Crystal record: AuAlSSe (I212121)

AuAlSSe was modelled from AgAlSSe (I212121) by replacing Ag by Au.

Our DFT code relaxed the cell in r2SCAN, with our DFT code's soft PAW datasets, plane waves to 500 eV, Gaussian smearing of 0.02 eV. A copy was also relaxed with the hybrid HSE06 (VASP), PBEsol (our DFT code) and the machine-learned potential PET-MAD-S 1.6.

Computing times, on virtual CPUs of a shared AMD EPYC server
Method | k-points | One run
r2SCAN (our DFT code) | 6×6×6 | 82 s on 1 CPU
PBEsol (our DFT code) | 6×6×6 | 68 s on 1 CPU
r2SCAN+D3(BJ)-ATM+SOC (our DFT code) | 6×6×6 | 1.8 min on 2 CPUs
DD-r2SCANH (VASP) | 3×3×3 | not given
HSE06 (VASP) | 3×3×3 | not given
PET-MAD-S 1.6 | n/a | under 1 s on 1 CPU
One run is the wall time to compute the 8-atom cell from scratch, at fixed geometry with those k-points, plus any analysis of its bands, orbitals and charges, which differs between methods. One run of DD-r2SCANH (VASP) leaves out the run for its permittivity. Semilocal runs correct the energies, forces and stresses of HSE06 (VASP) for a coarse k-mesh, and a single run's time leaves them out.

A machine-learned potential finds that this structure, once disturbed, distorts and gains at least 62 meV per atom. The formation energy's elemental references include the S8 molecule. The HSE06 k-mesh is coarse, which can put its gap about 0.05 eV off.

Orthorhombic, I212121 (No. 24), with a = 5.584 Å, b = 5.860 Å, c = 10.970 Å
Al 4c (0, 1/4, 0.1303)
S 4b (1/4, 0.443, 0)
Se 4a (0.238, 0, 1/4)
Au 4c (0, 1/4, 0.5754)

Al has 2 S at 2.30 and 2 Se at 2.37 Å; Au has 2 S at 2.42 and 2 Se at 2.82 Å.

Property | r2SCAN | HSE06 | PBEsol | PET-MAD-S 1.6
Band gap (eV) | 1.29 | 1.65 | 0.61 | n/a
Formation energy (eV/atom) | −0.647 | −0.645 | −0.518 | −0.646
Volume per atom (Å³) | 22.43 | 22.43 | 21.99 | 22.34
Harmonic-mean electron mass (m_e) | 0.214 | 0.167 | 0.118 | n/a
Harmonic-mean hole mass (m_e) | 0.90 | n/a | n/a | n/a
Highest TO phonon at Γ (cm⁻¹) | n/a | n/a | 411 | 408

In r2SCAN the valence edge is mainly Au d, Se p and S p. The hybrid DD-r2SCANH in the program VASP disagrees on the band gap, giving 2.10 eV.

At 0 K, PBEsol finds it unstable, with imaginary vibration at the zone centre (down to 38i cm⁻¹).